Relaxed structures from a DFT study of interstitial B in Y3Al5O12 (Ia-3d)

They can include metastable forms and reference structures, such as a clean host or a free molecule. Learned potentials proposed many of the starting structures, and made any amorphous part.

A periodic cell (Al20BO48Y12, charge +2, atomic moments summing to 0.6 μB), relaxed in r2SCAN:
81
Lattice="6.0052 6.0052 -6.0052 6.0052 6.0052 6.0052 6.0052 -6.0052 -6.0052" pbc="T T T"
Al 11.986 0.02 -11.975
O 11.655 0.6 -10.194
Al 10.541 -0.047 -8.991
Al 9.191 2.895 -8.983
Al 14.973 2.995 -8.977
O 13.228 2.385 -8.646
O 9.355 1.168 -8.446
Al 12.038 3.02 -7.519
O 8.448 3.368 -7.304
O 7.82 -0.372 -6.62
O 6.611 -4.204 -6.364
O 11.391 1.802 -6.422
O 12.633 4.221 -6.381
Al 9.026 -1.514 -6.016
Al 6.056 0.047 -6.021
Al 12.014 0.082 -6.01
Y 9.012 1.488 -6.002
Al 9.01 4.494 -6.035
Y 15.015 4.506 -6.008
Al 12.012 5.974 -6.029
O 6.653 1.821 -5.665
O 10.266 -0.402 -5.404
O 7.791 5.615 -5.407
O 13.774 6.405 -5.357
O 8.417 -2.641 -4.8
O 14.42 2.627 -4.783
O 9.605 3.359 -4.819
Y 6.071 -2.971 -4.53
Al 6.025 3.006 -4.514
Y 11.987 3.015 -4.523
O 6.389 -0.588 -4.237
O 12.348 0.714 -4.231
O 11.654 5.396 -4.232
O 8.647 1.214 -3.626
O 15.426 4.747 -3.602
O 9.392 7.229 -3.634
O 4.831 2.371 -3.369
O 7.232 3.612 -3.376
Y 4.531 0.026 -3.017
Al 7.517 0.004 -3.014
Y 10.485 0.008 -2.984
Al 3.034 2.979 -3.021
Al 9.013 2.993 -3.036
Y 13.538 5.847 -2.988
Y 7.531 6.001 -3.021
Al 10.537 6.037 -3.032
O 4.825 -2.372 -2.659
O 10.787 2.406 -2.629
O 13.244 3.584 -2.649
O 8.622 -1.212 -2.388
O 2.652 1.196 -2.413
O 9.42 4.799 -2.439
O 11.716 6.694 -1.867
O 6.377 0.602 -1.804
O 5.671 5.362 -1.741
Y 6.032 2.986 -1.541
Al 12.024 2.988 -1.519
Y 12.015 9.082 -1.478
O 8.395 2.649 -1.218
O 3.626 3.358 -1.226
O 9.597 8.635 -1.203
O 4.221 -0.393 -0.643
O 10.2 0.381 -0.576
O 7.814 6.326 -0.577
O 11.467 4.26 -0.426
Y 9.216 4.523 -0.189
Y 2.961 1.472 -0.038
Al 8.99 1.517 0.02
Al 9.013 7.503 0.013
O 5.336 1.749 0.294
O 11.404 10.222 0.369
O 6.705 4.189 0.607
O 10.278 6.396 0.569
O 9.651 2.678 1.2
Al 5.704 2.885 1.49
B 7.332 4.169 1.948
O 8.576 4.821 2.222
O 7.264 2.772 2.442
O 4.704 3.577 2.69
Al 7.419 6.108 3.031
O 6.349 5.484 4.277

A periodic cell (Al40BO96Y24, charge +3), relaxed in r2SCAN:
161
Lattice="0 0 -12.0104 0 12.0104 0 12.0104 0 0" pbc="T T T"
Al 2.959 10.524 -11.993
O 5.395 1.79 -11.637
O 6.637 4.218 -11.621
O 0.585 7.806 -11.645
O 11.427 10.298 -11.592
O 7.777 0.35 -11.394
O 4.243 5.652 -11.407
O 10.23 6.387 -11.41
O 1.723 11.688 -11.374
O 2.502 3.4 -10.806
O 8.388 8.62 -10.804
O 3.587 9.395 -10.791
O 9.602 2.452 -10.674
Y 0.338 3.213 -10.601
Al 5.967 3.02 -10.512
Al 0.019 9.032 -10.51
Y 5.979 9 -10.52
O 0.366 5.416 -10.2
O 6.378 6.62 -10.223
O 5.625 11.402 -10.22
O 11.372 0.889 -9.972
O 3.383 1.216 -9.613
B 10.354 1.85 -9.566
O 8.681 4.847 -9.598
O 2.633 7.226 -9.619
O 9.321 10.726 -9.637
O 7.18 2.429 -9.355
O 4.789 3.619 -9.355
O 10.797 8.428 -9.382
O 1.221 9.633 -9.374
Y 10.521 6.187 -9.057
Y 1.546 0.001 -8.976
Al 3.057 3.003 -8.981
Al 1.522 6.024 -8.986
Y 4.508 6.018 -9.001
Al 7.491 6.052 -8.996
Al 3.003 9.007 -9.008
Al 8.959 8.992 -9.008
Al 4.499 12.007 -9.001
Y 7.442 11.963 -9.028
Al 8.728 3.208 -8.924
Al 10.485 11.719 -8.89
O 10.775 3.119 -8.821
O 1.279 2.399 -8.665
O 9.45 1.172 -8.604
O 4.779 8.404 -8.639
O 7.196 9.617 -8.643
O 2.634 4.788 -8.402
O 8.631 7.248 -8.399
O 3.358 10.808 -8.393
O 5.634 0.605 -7.793
O 6.398 5.377 -7.794
O 0.359 6.627 -7.808
O 11.697 11.315 -7.767
Al 0.049 2.885 -7.511
Y 5.929 2.982 -7.46
Y 0.048 8.974 -7.479
Al 5.991 9 -7.503
O 3.617 2.626 -7.204
O 8.422 3.347 -7.182
O 2.398 8.631 -7.221
O 9.61 9.403 -7.24
O 10.219 5.6 -6.696
O 7.824 11.673 -6.659
O 1.781 0.374 -6.614
O 4.224 6.365 -6.614
O 11.376 1.728 -6.394
O 0.547 4.184 -6.447
O 6.613 7.784 -6.383
O 5.408 10.226 -6.373
Al 3.001 1.494 -5.987
Y 3.01 4.508 -5.992
Al 9.022 4.514 -5.98
Al 6.009 6.003 -6.003
Al 11.994 5.982 -6.028
Al 3.004 7.494 -6.006
Y 9.006 7.513 -5.998
Y 3.013 10.495 -5.987
Al 8.993 10.504 -6.007
Al 0.013 11.981 -5.97
Al 6.002 12.005 -6.002
Y 8.973 1.491 -5.881
O 6.616 1.782 -5.621
O 5.402 4.213 -5.623
O 11.39 7.77 -5.64
O 0.61 10.205 -5.615
O 4.219 0.366 -5.396
O 7.804 5.637 -5.394
O 1.773 6.352 -5.431
O 10.213 11.632 -5.394
O 2.379 2.638 -4.793
O 9.618 3.375 -4.774
O 3.603 8.624 -4.788
O 8.395 9.374 -4.796
Y 0.002 3.001 -4.509
Al 6.009 3.001 -4.486
Y 5.999 8.996 -4.501
Al 12.001 8.983 -4.499
O 0.368 0.606 -4.228
O 11.629 5.382 -4.245
O 5.64 6.606 -4.218
O 6.388 11.406 -4.227
O 8.636 1.214 -3.59
O 3.368 4.793 -3.609
O 9.377 7.217 -3.615
O 2.641 10.792 -3.621
O 4.787 2.395 -3.37
O 7.233 3.592 -3.353
O 1.209 8.388 -3.367
O 10.788 9.608 -3.375
Al 1.518 0.003 -3.036
Al 3 3.004 -3.01
Al 9.018 3.011 -2.987
Y 1.505 6.006 -3.024
Al 4.505 6.009 -2.999
Y 7.502 6.01 -3.008
Al 10.51 6.002 -3.02
Al 3.002 9.006 -3
Al 9.004 9.001 -3.008
Y 4.507 12.005 -3.012
Al 7.498 11.999 -2.993
Y 10.504 11.982 -3.031
O 10.788 2.379 -2.638
O 1.203 3.604 -2.63
O 7.225 8.401 -2.627
O 4.785 9.616 -2.634
O 2.629 1.216 -2.393
O 9.387 4.789 -2.382
O 3.366 7.219 -2.385
O 8.64 10.794 -2.388
O 6.374 0.606 -1.777
O 5.638 5.395 -1.783
O 11.643 6.606 -1.802
O 0.377 11.402 -1.831
Y 5.998 3.013 -1.504
Al 11.986 3.001 -1.517
Y 0.002 9.002 -1.518
Al 6 9.009 -1.506
O 8.438 2.649 -1.169
O 3.624 3.371 -1.231
O 9.63 8.642 -1.214
O 2.371 9.395 -1.208
O 10.243 0.364 -0.588
O 1.782 5.625 -0.58
O 7.81 6.358 -0.609
O 4.191 11.642 -0.586
O 11.386 4.22 -0.364
O 5.405 7.793 -0.372
O 6.602 10.226 -0.371
O 0.586 1.803 -0.336
Al 0.024 12 -0.144
Al 8.974 1.439 -0.041
Y 3.05 1.502 -0.024
Al 3.063 4.534 -0.042
Y 9.009 4.54 -0.04
Al 6.011 6.013 -0.002
Al 12.005 6.043 -0.036
Y 3.012 7.523 -0.005
Al 9.005 7.512 -0.015
Y 8.98 10.477 -0.024
Al 5.988 11.999 -0.006

A periodic cell (Al40BO96Y24, charge +1), relaxed in r2SCAN:
161
Lattice="0 0 -12.0104 0 12.0104 0 12.0104 0 0" pbc="T T T"
Al 6.014 0.009 -11.997
Y 2.984 1.496 -11.998
Al 3.028 4.495 -11.998
Al 0.053 6.024 -12.008
Al 3.006 10.508 -12.001
Y 9.009 10.534 -12.004
Al 12.005 12.002 -12.006
O 6.984 4.466 -11.933
O 5.404 1.818 -11.613
O 0.622 7.795 -11.65
O 11.409 10.223 -11.626
O 7.785 0.385 -11.398
O 4.295 5.605 -11.439
O 10.251 6.387 -11.399
O 1.781 11.631 -11.402
O 9.541 2.681 -10.794
O 2.392 3.37 -10.781
O 8.415 8.645 -10.793
O 3.61 9.371 -10.787
B 7.101 4.297 -10.582
Y 12.009 2.988 -10.519
Al 0.006 8.998 -10.512
Y 5.983 9.039 -10.51
O 6.359 6.657 -10.272
O 11.63 0.603 -10.224
Al 5.885 2.755 -10.218
O 0.362 5.39 -10.224
O 5.631 11.413 -10.193
O 8.292 4.794 -9.896
O 3.344 1.181 -9.59
O 2.644 7.184 -9.631
O 9.376 10.77 -9.612
O 10.8 8.383 -9.383
O 1.218 9.589 -9.378
O 7.191 2.122 -9.166
O 4.663 3.481 -9.211
Al 8.991 2.831 -8.977
Y 4.479 5.921 -9.037
Al 1.495 5.996 -9.009
Y 10.533 6.009 -9.01
Al 7.419 6.119 -8.976
Al 3 8.977 -9.002
Al 9.021 8.995 -9.021
Y 1.493 11.976 -9.01
Al 4.478 11.978 -8.969
Al 10.524 11.962 -9.014
Al 2.924 2.963 -8.942
Y 7.495 11.913 -8.93
O 10.713 3.627 -8.669
O 1.151 2.393 -8.641
O 4.782 8.374 -8.641
O 7.215 9.555 -8.635
O 9.419 1.151 -8.369
O 2.593 4.777 -8.38
O 8.67 7.174 -8.421
O 3.352 10.758 -8.389
O 6.347 5.423 -7.788
O 0.344 6.605 -7.813
O 11.649 11.369 -7.797
O 5.57 0.563 -7.729
Al 11.947 3.008 -7.516
Y 0.003 8.999 -7.504
Al 5.982 8.987 -7.502
Y 5.963 2.972 -7.402
O 8.404 3.389 -7.266
O 3.534 2.609 -7.153
O 2.384 8.61 -7.223
O 9.6 9.363 -7.231
O 1.771 0.352 -6.603
O 10.219 5.636 -6.629
O 4.208 6.356 -6.608
O 7.777 11.628 -6.595
O 11.384 1.782 -6.38
O 0.573 4.21 -6.392
O 6.618 7.785 -6.382
O 5.387 10.206 -6.369
Y 9.008 1.48 -5.995
Y 2.986 4.49 -5.992
Al 9.004 4.504 -6.027
Al 5.99 6.015 -6.003
Al 12.007 5.998 -6.011
Al 2.998 7.491 -6.005
Y 9.01 7.51 -5.995
Y 2.987 10.491 -5.997
Al 9.007 10.499 -6.008
Al 5.979 11.996 -5.975
Al 12.005 11.998 -6.007
Al 2.964 1.475 -5.95
O 6.602 1.782 -5.596
O 5.399 4.22 -5.604
O 11.401 7.783 -5.638
O 0.602 10.211 -5.638
O 4.194 0.353 -5.353
O 7.792 5.632 -5.413
O 1.775 6.364 -5.409
O 10.221 11.634 -5.411
O 2.375 2.628 -4.751
O 9.599 3.361 -4.82
O 3.597 8.628 -4.79
O 8.405 9.379 -4.794
Y 0.006 2.994 -4.513
Al 6.001 3.007 -4.467
Y 6 9.013 -4.509
Al 12.009 9.001 -4.506
O 0.364 0.599 -4.22
O 11.651 5.398 -4.234
O 5.638 6.629 -4.231
O 6.365 11.404 -4.203
O 8.64 1.209 -3.629
O 3.374 4.794 -3.606
O 9.382 7.243 -3.62
O 2.618 10.789 -3.6
O 7.223 3.614 -3.355
O 1.207 8.395 -3.369
O 10.799 9.627 -3.384
O 4.792 2.404 -3.339
Al 7.5 0.012 -2.999
Y 10.508 -0.001 -3.003
Al 3.004 3.003 -2.987
Al 9.007 2.979 -3.045
Y 1.509 6.007 -3.007
Al 4.497 6.025 -3.027
Y 7.51 6.03 -3.041
Al 10.528 6.037 -3.047
Al 2.997 9.011 -3.004
Al 9.013 9.034 -3.006
Al 1.494 12.007 -2.999
Y 4.491 12.006 -2.988
O 7.224 8.446 -2.654
O 10.809 2.403 -2.645
O 1.229 3.618 -2.632
O 4.784 9.634 -2.642
O 9.406 4.792 -2.483
O 2.623 1.211 -2.38
O 3.369 7.229 -2.401
O 8.636 10.814 -2.393
O 6.373 0.631 -1.776
O 5.641 5.449 -1.816
O 11.635 6.594 -1.786
O 0.36 11.406 -1.782
Al 0.036 2.976 -1.519
Y 6.014 3.01 -1.485
Y 0.005 9.029 -1.507
Al 6.021 9.063 -1.524
O 8.442 2.623 -1.26
O 3.623 3.363 -1.204
O 9.658 8.69 -1.219
O 2.405 9.38 -1.211
O 7.857 6.527 -0.732
O 10.221 0.386 -0.59
O 1.82 5.641 -0.589
O 4.225 11.652 -0.576
O 0.609 1.778 -0.362
O 11.474 4.214 -0.391
O 5.388 7.855 -0.403
O 6.617 10.249 -0.363
Y 9.235 4.563 -0.264
Al 6.042 6.161 -0.125
Al 8.989 1.516 -0.004
Y 3.017 7.514 -0.015
Al 9.059 7.557 -0.008

A periodic cell (Al40BO96Y24, charge -1), relaxed in r2SCAN:
161
Lattice="0 0 -12.0104 0 12.0104 0 12.0104 0 0" pbc="T T T"
Al 9.03 1.5 -11.984
Al 3.009 4.507 -12.005
Al 0.017 6.013 -12.008
Al 9.049 7.524 -11.985
Al 6.107 5.961 -11.872
O 0.614 7.8 -11.65
O 5.398 1.777 -11.62
O 11.411 10.228 -11.644
O 6.749 4.173 -11.458
O 7.799 0.375 -11.396
O 4.233 5.614 -11.358
O 10.251 6.381 -11.382
O 1.791 11.651 -11.413
O 9.623 2.634 -10.77
O 2.402 3.369 -10.796
O 8.424 8.657 -10.786
O 3.599 9.389 -10.808
Y 0.004 3.01 -10.507
Al 6.027 2.955 -10.455
Al 0.01 9.012 -10.52
Y 6.008 9.039 -10.503
O 11.65 0.61 -10.222
O 0.382 5.399 -10.227
O 6.401 6.626 -10.163
O 5.645 11.41 -10.222
O 3.374 1.216 -9.615
O 8.672 4.792 -9.557
O 2.643 7.228 -9.626
O 9.387 10.811 -9.615
O 4.797 3.589 -9.352
O 10.805 8.418 -9.382
O 1.218 9.626 -9.393
O 7.234 2.356 -9.312
Y 1.509 0.001 -9.014
Al 4.509 0.006 -9.011
Y 7.517 0.008 -8.99
Al 10.52 0.007 -9.005
Al 3.012 3.002 -9.008
Al 9.019 3.004 -8.98
Al 1.509 6.018 -9.022
Y 4.503 6.009 -9.003
Al 7.531 5.998 -8.969
Y 10.52 6.008 -9.013
Al 3.004 9.017 -9.033
Al 9.017 9.024 -9.01
O 1.223 2.398 -8.64
O 10.811 3.608 -8.631
O 4.79 8.424 -8.645
O 7.235 9.635 -8.64
O 9.396 1.216 -8.384
O 2.629 4.792 -8.423
O 8.66 7.232 -8.401
O 3.375 10.802 -8.417
O 5.632 0.606 -7.79
O 6.38 5.389 -7.782
O 0.367 6.622 -7.812
O 11.652 11.405 -7.801
Al 0.01 3 -7.504
Y 6.002 3 -7.463
Y 0.007 9.025 -7.521
Al 6.013 9.029 -7.523
O 2.386 8.658 -7.258
O 3.601 2.635 -7.217
O 8.414 3.372 -7.189
O 9.615 9.394 -7.228
O 4.196 6.384 -6.652
O 1.787 0.372 -6.622
O 10.22 5.645 -6.615
O 7.789 11.657 -6.602
O 11.422 1.783 -6.378
O 0.599 4.227 -6.377
O 6.648 7.809 -6.432
O 5.404 10.229 -6.382
Al 2.982 7.524 -6.051
Al 0.002 0.004 -6.014
Al 5.998 0.018 -5.999
Al 3.004 1.498 -6.008
Y 9.005 1.508 -5.982
Y 2.963 4.513 -6.026
Al 9.024 4.507 -5.981
Al 6.006 6.025 -6.043
Al 11.998 6.024 -6.018
Y 8.999 7.516 -6.017
Y 2.998 10.516 -6.032
Al 9.006 10.519 -6.012
O 11.376 7.813 -5.657
O 6.58 1.804 -5.614
O 5.386 4.238 -5.629
O 0.599 10.23 -5.648
O 1.748 6.426 -5.453
O 4.208 0.349 -5.422
O 7.796 5.639 -5.395
O 10.23 11.639 -5.413
O 2.38 2.613 -4.797
O 9.679 3.37 -4.795
O 3.581 8.656 -4.83
O 8.402 9.386 -4.797
Y 0.011 3 -4.506
Y 6.013 9.022 -4.52
Al 11.978 9.027 -4.523
Al 5.975 3.046 -4.439
O 5.62 6.728 -4.367
O 0.369 0.596 -4.222
O 11.615 5.422 -4.23
O 6.376 11.412 -4.22
O 3.185 4.857 -3.758
O 8.685 1.171 -3.617
O 9.364 7.227 -3.61
O 2.632 10.806 -3.622
O 4.752 2.269 -3.401
O 7.354 3.474 -3.43
O 1.17 8.445 -3.388
O 10.774 9.622 -3.378
Al 4.405 6.115 -3.253
Al 1.5 0.002 -3.005
Y 4.504 0.009 -3.001
Al 2.999 3.003 -3.018
Al 9.052 2.985 -3.006
Y 1.446 6.028 -3.022
Y 7.487 6.039 -3.025
Al 10.489 6.011 -2.998
Al 2.972 9.032 -3.034
Al 8.999 9.012 -3
Al 7.519 11.999 -3.009
Y 10.518 11.993 -3.006
O 5.378 4.58 -2.825
O 10.813 2.386 -2.63
O 1.207 3.603 -2.633
O 7.229 8.41 -2.634
O 4.785 9.582 -2.641
O 3.265 7.265 -2.508
O 2.61 1.214 -2.379
O 9.378 4.794 -2.386
O 8.645 10.788 -2.389
O 6.403 0.575 -1.779
O 11.617 6.617 -1.777
O 0.372 11.403 -1.789
B 5.522 5.391 -1.746
Al 0.009 3 -1.496
Y 6.113 2.959 -1.484
Y 0 9.012 -1.506
Al 5.995 8.969 -1.496
O 8.455 2.618 -1.205
O 3.582 3.385 -1.229
O 9.627 8.645 -1.21
O 2.393 9.389 -1.229
O 10.23 0.365 -0.595
O 1.807 5.653 -0.605
O 4.221 11.644 -0.608
O 7.831 6.403 -0.546
O 0.603 1.788 -0.361
O 11.426 4.221 -0.367
O 6.615 10.218 -0.379
O 5.403 7.828 -0.278
Al 0.005 0.002 0
Y 3.014 1.512 -0.016
Y 9.02 4.509 0.001
Y 3.064 7.504 -0.05
Al 2.998 10.515 -0.013
Y 9.005 10.514 -0.005
Al 6.01 12.002 -0.003

A periodic cell (Al40BO96Y24, atomic moments summing to 0.6 μB), relaxed in r2SCAN:
161
Lattice="0 0 -12.0104 0 12.0104 0 12.0104 0 0" pbc="T T T"
Al 3 4.525 -11.966
Al 6.003 6.004 -12.004
Y 2.998 7.499 -11.978
Al 3.044 10.48 -11.969
Al 6.037 11.979 -12
Y 3.099 1.498 -11.902
O 5.421 1.771 -11.632
O 6.593 4.217 -11.643
O 0.6 7.788 -11.639
O 11.415 10.227 -11.633
O 7.807 0.363 -11.415
O 4.218 5.65 -11.368
O 10.227 6.364 -11.418
O 1.823 11.635 -11.407
O 9.606 2.634 -10.829
O 2.402 3.379 -10.772
O 8.409 8.62 -10.799
O 3.623 9.348 -10.752
Y 0.003 3.003 -10.552
Al 5.996 3.008 -10.505
Al 0.002 9.003 -10.51
Y 6.007 8.993 -10.496
O 11.643 0.618 -10.258
O 0.378 5.405 -10.229
O 6.366 6.611 -10.217
O 5.642 11.392 -10.202
O 3.374 1.211 -9.553
O 8.615 4.795 -9.642
O 2.626 7.217 -9.588
O 9.355 10.785 -9.643
O 7.206 2.403 -9.384
O 4.771 3.592 -9.363
O 10.791 8.402 -9.386
O 1.219 9.602 -9.376
Al 10.478 0.013 -9.082
Al 2.978 3.011 -8.984
Al 8.994 3.008 -9.046
Al 1.493 6.004 -9
Y 4.497 6.007 -8.995
Al 7.496 6.002 -9.01
Y 10.497 6.007 -9.037
Al 3.004 9.001 -8.975
Al 8.999 8.997 -9.022
Y 1.498 11.986 -9.039
Al 4.503 11.986 -8.983
Y 7.494 12.006 -9.017
O 1.202 2.425 -8.666
O 10.778 3.667 -8.721
O 4.783 8.381 -8.612
O 7.212 9.595 -8.635
O 9.344 1.217 -8.477
O 2.626 4.794 -8.382
O 8.634 7.208 -8.406
O 3.369 10.778 -8.388
O 11.594 11.369 -7.888
O 5.622 0.618 -7.788
O 6.364 5.399 -7.792
O 0.354 6.625 -7.801
Al 11.983 3.069 -7.58
Y 6 2.997 -7.509
Al 5.995 9.005 -7.495
Y 11.994 9.008 -7.518
O 8.386 3.377 -7.253
O 3.56 2.644 -7.16
O 2.377 8.645 -7.188
O 9.592 9.361 -7.243
O 1.729 0.355 -6.733
O 7.757 11.64 -6.652
O 11.239 1.86 -6.594
O 10.215 5.633 -6.614
O 4.19 6.352 -6.595
O 0.601 4.25 -6.412
O 6.596 7.782 -6.371
O 5.393 10.215 -6.361
Al 11.884 0.028 -6.208
Al 2.96 1.419 -6.058
Y 8.986 1.499 -6.037
Y 2.982 4.507 -5.991
Al 8.969 4.516 -6.042
Al 5.993 6.001 -6.005
Al 12.004 6.042 -6.024
Al 2.996 7.507 -5.99
Y 9.001 7.507 -6.014
Al 8.955 10.494 -6.05
Al 5.991 12.001 -6.019
Y 2.934 10.507 -5.918
O 6.591 1.787 -5.638
O 5.386 4.218 -5.647
O 11.412 7.816 -5.645
O 0.574 10.275 -5.642
O 10.168 11.622 -5.5
O 4.2 0.345 -5.42
O 7.775 5.643 -5.409
O 1.778 6.372 -5.394
O 2.12 2.368 -4.757
O 9.536 3.399 -4.801
O 3.609 8.624 -4.773
O 8.392 9.373 -4.808
O 0.045 0.876 -4.619
Y 11.801 3.169 -4.559
Al 5.985 3.005 -4.513
Al 0.011 9.033 -4.508
Y 6.01 8.997 -4.498
O 11.613 5.453 -4.227
O 5.622 6.593 -4.216
O 6.411 11.407 -4.23
B 1.318 1.186 -4.125
O 8.667 1.219 -3.624
O 3.364 4.731 -3.636
O 9.378 7.235 -3.623
O 4.748 2.415 -3.404
O 7.194 3.6 -3.371
O 1.223 8.409 -3.373
O 10.808 9.63 -3.379
O 2.746 10.719 -3.439
Y 10.574 0.03 -3.052
Al 7.552 -0.001 -3.016
Al 8.975 3.006 -3
Y 1.493 5.993 -2.996
Al 4.497 5.964 -3.008
Y 7.5 6.014 -3.004
Al 10.495 6.034 -2.992
Al 3.044 8.961 -2.958
Al 9.026 9.019 -3.017
Y 4.593 11.971 -2.983
Al 3.023 2.996 -2.848
Al 1.768 11.988 -2.669
O 10.761 2.447 -2.632
O 1.249 3.652 -2.62
O 7.256 8.389 -2.634
O 4.848 9.553 -2.615
O 9.362 4.807 -2.408
O 3.366 7.174 -2.395
O 8.684 10.803 -2.418
O 2.943 1.2 -2.072
O 6.417 0.594 -1.789
O 5.637 5.395 -1.787
O 11.646 6.609 -1.787
O 0.394 11.363 -1.766
Al 0.025 2.978 -1.537
Y 6.003 2.998 -1.498
Y 0.011 9.002 -1.501
Al 6.055 8.979 -1.483
O 8.382 2.637 -1.227
O 3.659 3.438 -1.157
O 9.631 8.631 -1.221
O 2.422 9.344 -1.168
O 10.236 0.375 -0.636
O 1.791 5.641 -0.587
O 7.79 6.372 -0.606
O 4.295 11.555 -0.541
O 0.63 1.774 -0.393
O 11.424 4.208 -0.395
O 5.408 7.784 -0.359
O 6.665 10.197 -0.357
Al 0.009 0.003 -0.006
Al 9.009 1.497 -0.029
Y 9.01 4.501 -0.015
Al 0.005 5.997 -0.003
Al 9.013 7.501 -0.009
Y 9.025 10.503 -0.011

A periodic cell (Al40BO96Y24, charge +2, atomic moments summing to 0.6 μB), relaxed in r2SCAN:
161
Lattice="0 0 -12.0104 0 12.0104 0 12.0104 0 0" pbc="T T T"
Al 8.986 1.508 -12
Al 6 6.097 -12.007
Al 9.012 7.505 -11.998
O 5.327 1.752 -11.714
O 0.622 7.806 -11.641
O 11.393 10.226 -11.642
O 7.764 0.401 -11.36
O 6.697 4.183 -11.398
O 4.26 5.602 -11.399
O 10.252 6.382 -11.407
O 1.769 11.634 -11.409
O 9.624 2.67 -10.806
O 2.391 3.366 -10.808
O 8.402 8.632 -10.79
O 3.604 9.379 -10.791
Al 5.69 2.885 -10.517
Y 0.039 3.012 -10.527
Al 0.004 9.017 -10.512
Y 5.971 9.025 -10.516
O 11.633 0.62 -10.227
O 0.372 5.406 -10.227
O 6.344 6.713 -10.223
O 5.628 11.411 -10.216
B 7.314 4.175 -10.051
O 8.561 4.817 -9.771
O 3.373 1.226 -9.625
O 7.241 2.768 -9.556
O 2.636 7.225 -9.616
O 9.388 10.763 -9.62
O 10.805 8.386 -9.381
O 1.213 9.623 -9.375
O 4.69 3.58 -9.321
Al 4.496 0.017 -9.001
Al 9.171 2.904 -8.976
Al 2.947 2.998 -8.975
Al 1.5 6.017 -9.01
Y 4.471 6.026 -8.982
Y 10.538 6.043 -9.01
Al 7.416 6.115 -8.96
Al 2.996 9.018 -9
Al 9.026 8.989 -9.018
Y 7.503 11.85 -8.98
Y 1.5 12.003 -9.008
Al 10.514 11.984 -9.03
O 1.201 2.396 -8.642
O 10.81 3.627 -8.649
O 4.777 8.406 -8.625
O 7.217 9.591 -8.639
O 9.324 1.175 -8.457
O 2.61 4.8 -8.392
O 8.655 7.203 -8.406
O 3.375 10.81 -8.395
O 5.685 0.688 -7.853
O 0.354 6.619 -7.806
O 11.631 11.408 -7.799
O 6.346 5.476 -7.724
Al 0.009 3.009 -7.5
Y 5.987 3.072 -7.476
Y 0.003 9.022 -7.498
Al 5.987 9.01 -7.494
O 8.433 3.386 -7.298
O 3.59 2.644 -7.205
O 2.387 8.646 -7.217
O 9.602 9.372 -7.227
O 1.774 0.381 -6.61
O 10.223 5.639 -6.635
O 4.205 6.384 -6.587
O 7.787 11.634 -6.62
O 11.378 1.794 -6.395
O 0.607 4.222 -6.377
O 6.606 7.813 -6.354
O 5.402 10.257 -6.395
Al 6.004 0.022 -6.009
Al 12.002 0.004 -6.01
Al 2.99 1.508 -5.998
Y 8.998 1.492 -5.996
Y 2.99 4.518 -5.99
Al 9.009 4.51 -6.03
Al 0 6.011 -6.007
Al 5.988 6.036 -5.964
Al 2.993 7.521 -5.994
Y 9.013 7.515 -5.986
Y 2.994 10.52 -6.007
Al 9.007 10.502 -6.004
O 6.62 1.815 -5.66
O 5.396 4.222 -5.632
O 11.401 7.795 -5.634
O 0.597 10.232 -5.635
O 4.225 0.387 -5.42
O 7.795 5.632 -5.398
O 1.778 6.383 -5.399
O 10.21 11.649 -5.405
O 2.397 2.64 -4.781
O 9.593 3.365 -4.819
O 3.617 8.652 -4.789
O 8.404 9.383 -4.782
Y 0.001 3.006 -4.508
Al 6.007 3.006 -4.508
Al 0.001 9.012 -4.503
Y 6.014 9.033 -4.504
O 0.359 0.618 -4.226
O 11.646 5.398 -4.234
O 5.644 6.598 -4.181
O 6.372 11.424 -4.224
O 8.632 1.216 -3.619
O 3.39 4.791 -3.594
O 9.376 7.224 -3.613
O 2.632 10.805 -3.613
O 4.808 2.397 -3.362
O 7.219 3.608 -3.372
O 1.221 8.403 -3.376
O 10.794 9.616 -3.37
Al 1.493 0.005 -3.013
Al 3.003 3.009 -3.006
Al 9.005 2.991 -3.039
Y 1.512 6.013 -3.013
Al 4.516 5.993 -2.96
Y 7.516 6.017 -3.013
Al 10.531 6.026 -3.031
Al 3.006 9.012 -3.005
Al 9.01 9.011 -2.998
Y 4.497 12.007 -3.003
Al 7.507 12.007 -3.006
Y 10.509 12.007 -3.003
O 10.785 2.41 -2.637
O 1.225 3.612 -2.64
O 7.223 8.396 -2.629
O 4.795 9.632 -2.641
O 2.628 1.221 -2.403
O 9.402 4.79 -2.439
O 3.385 7.221 -2.385
O 8.636 10.795 -2.395
O 6.381 0.606 -1.785
O 11.648 6.611 -1.793
O 0.363 11.416 -1.79
O 5.665 5.367 -1.729
Al 0.017 2.993 -1.527
Y 6.012 2.978 -1.542
Y 0.003 9.016 -1.507
Al 6.01 9.029 -1.516
O 8.387 2.648 -1.219
O 3.625 3.373 -1.216
O 9.605 8.631 -1.212
O 2.396 9.372 -1.217
O 10.2 0.377 -0.598
O 1.806 5.648 -0.6
O 7.811 6.324 -0.568
O 4.207 11.624 -0.612
O 0.598 1.787 -0.377
O 11.451 4.229 -0.396
O 5.396 7.814 -0.391
O 6.615 10.23 -0.369
Y 9.206 4.515 -0.183
Y 2.948 1.476 -0.049
Al 3.008 4.504 -0.007
Al 0.038 6.035 -0.003
Y 3.002 7.513 -0.005
Al 2.99 10.504 0.001
Y 9.003 10.506 -0.013
Al 5.995 11.98 -0.017
Al 11.991 12.008 -0.003
